Relaxed structures: InAl2

Hydrostatic pressure was applied to InAl2. The atoms and the lattice relaxed at each pressure.

InAl2 (I4/mmm), relaxed in PBEsol (VASP):
{"group": "I4/mmm", "cell": {"a": 3.042, "c": 12.572}, "sites": [["Al", "4e", 0, 0, 0.3219], ["In", "2a", 0, 0, 0]]}

InAl2 (I4/mmm), relaxed in LDA (SIESTA):
{"group": "I4/mmm", "cell": {"a": 3.012, "c": 12.468}, "sites": [["Al", "4e", 0, 0, 0.3217], ["In", "2a", 0, 0, 0]]}

InAl2 (I4/mmm), at 4 GPa, relaxed in PBEsol (VASP):
{"group": "I4/mmm", "cell": {"a": 2.982, "c": 12.356}, "sites": [["Al", "4e", 0, 0, 0.3224], ["In", "2a", 0, 0, 0]]}

InAl2 (I4/mmm), at 4 GPa, relaxed in LDA (SIESTA):
{"group": "I4/mmm", "cell": {"a": 2.953, "c": 12.252}, "sites": [["Al", "4e", 0, 0, 0.3221], ["In", "2a", 0, 0, 0]]}

InAl2 (I4/mmm), at 8 GPa, relaxed in PBEsol (VASP):
{"group": "I4/mmm", "cell": {"a": 2.937, "c": 12.183}, "sites": [["Al", "4e", 0, 0, 0.3227], ["In", "2a", 0, 0, 0]]}

InAl2 (I4/mmm), at 8 GPa, relaxed in LDA (SIESTA):
{"group": "I4/mmm", "cell": {"a": 2.909, "c": 12.081}, "sites": [["Al", "4e", 0, 0, 0.3226], ["In", "2a", 0, 0, 0]]}

InAl2 (I4/mmm), at 12 GPa, relaxed in PBEsol (VASP):
{"group": "I4/mmm", "cell": {"a": 2.9, "c": 12.038}, "sites": [["Al", "4e", 0, 0, 0.3228], ["In", "2a", 0, 0, 0]]}

InAl2 (I4/mmm), at 12 GPa, relaxed in LDA (SIESTA):
{"group": "I4/mmm", "cell": {"a": 2.872, "c": 11.946}, "sites": [["Al", "4e", 0, 0, 0.3228], ["In", "2a", 0, 0, 0]]}
